Trigonal KNaSbH from first principles

This crystal was derived from KNaPH (P3m1) by replacing P by Sb.

r2SCAN: meta-GGA DFT (our DFT code), gave the structure
HSE06: hybrid DFT (VASP), relaxed for itself
PBEsol: plane-wave DFT (our DFT code), relaxed for itself

Computing times, on virtual CPUs of a shared AMD EPYC server
Method | k-points | One run
r2SCAN (our DFT code) | 7×7×7 | 38 s on 1 CPU
PBEsol (our DFT code) | 7×7×7 | 19 s on 1 CPU
r2SCAN+D3(BJ)-ATM (our DFT code) | 7×7×7 | 22 s on 1 CPU
HISS (our DFT code) | 4×4×4 | 50 s on 1 CPU
HSE06 (VASP) | 4×4×4 | not given
RPA@r2SCAN (VASP) | n/a | not given
One run is the wall time to compute the 4-atom cell from scratch, at fixed geometry with those k-points, plus any analysis of its bands, orbitals and charges, which differs between methods. Semilocal runs correct the energies, forces and stresses of HISS (our DFT code) and HSE06 (VASP) for a coarse k-mesh, and a single run's time leaves them out. The RPA's time for a cell covers about twenty starts of its program, on the primitive cell and several k-meshes, which count as one run.

Spin-orbit coupling is left out of the properties listed below, though the crystal holds Sb. The HSE06 k-mesh is coarse, which can put its gap about 0.05 eV off.

The crystal is trigonal (P3m1). Its primitive cell in POSCAR format:
KNaSbH
1.0
5.4012 0 0
-2.7006 4.6776 0
0 0 4.6329
H Na Sb K
1 1 1 1
Direct
0.6667 0.3333 0.1394
0.3333 0.6667 0.5241
0.6667 0.3333 0.5156
0 0 0.0147

K has 3 H at 3.17 Å; Na has 3 Sb at 3.12 Å.

At 0 K, r2SCAN finds no imaginary vibration at the zone centre, though the machine-learned potential MACE-MPA-0 finds it unstable, with imaginary vibration in a supercell of 32 atoms (down to 270i cm⁻¹). The RPA's numerical error is about 5 meV per atom in a crystal with a clear gap and 15 in one without, or at times three times that, so it doesn't resolve smaller differences. In RPA@r2SCAN (VASP), at the r2SCAN geometry, this crystal's formation energy from the elements is −0.347 eV/atom.

Property | r2SCAN | HSE06 | PBEsol
Band gap (eV) | 1.31 | 1.43 | 0.84
Formation energy (eV/atom) | −0.377 | −0.318 | −0.275
Volume per atom (Å³) | 29.26 | 29.39 | 28.07
Mean static permittivity | 11.5 | n/a | 13.0
Bulk modulus (GPa) | n/a | n/a | 15
Harmonic-mean electron mass (m_e) | 0.291 | 0.253 | 0.238

In r2SCAN the gap is indirect; the valence edge is mainly Sb p; the conduction edge is mainly Sb s and Na s. The cohesive energies that follow leave out zero-point motion and spin-orbit coupling. Auxiliary-field quantum Monte Carlo (AFQMC, in our DFT code with VASP) gives a cohesive energy of 2.13 ± 0.06 eV/atom at the r2SCAN geometry, while PBEsol gives 2.15, r2SCAN gives 2.07, Hartree-Fock gives 1.19 and the RPA on Hartree-Fock's orbitals gives 1.90.